Relaxed structures: GaS

In GaS, a fraction x of the Ga atoms was replaced by In. Every composition used one cell of 16 atoms with 8 of these sites, and the atoms and the lattice relaxed.

GaS (P63/mmc), relaxed in rev-vdW-DF2 (VASP):
{"group": "P6_3/mmc", "cell": {"a": 3.605, "c": 15.403}, "sites": [["Ga", "4e", 0, 0, 0.1704], ["S", "4f", "1/3", "2/3", 0.5997]]}

InS (Cmcm), relaxed in rev-vdW-DF2 (VASP):
{"group": "Cmcm", "cell": {"a": 3.897, "b": 6.748, "c": 16.081}, "sites": [["In", "8f", 0, 0.0001, 0.6628], ["S", "8f", 0, 0.3332, 0.0889]]}
